Relaxed structures: ZnV2O4

In ZnV2O4, the spins of the V atoms were started parallel, alternating in sign from one plane of V to the next, or absent. Indices refer to the conventional cell of the ordered crystal (R3m). On the cubic axes of the simpler crystal in which V and Zn aren't told apart, (11-20) is of the type {110}. The atoms, the lattice and the sizes of the moments relaxed in each state.

ZnV2O4 (R3m), no spin, relaxed in PBEsol (VASP):
{"group": "R3m", "cell": {"a": 5.661, "c": 15.143}, "sites": [["O", "3a", 0, 0, 0.2579], ["O", "3a", 0, 0, 0.766], ["O", "9b", 0.0108, 0.5054, 0.7524], ["O", "9b", 0.1732, 0.3465, 0.5718], ["V", "3a", 0, 0, 0.3798], ["V", "9b", 0.184, 0.368, 0.8358], ["Zn", "3a", 0, 0, 0.6365], ["Zn", "3a", 0, 0, 0.9897]]}
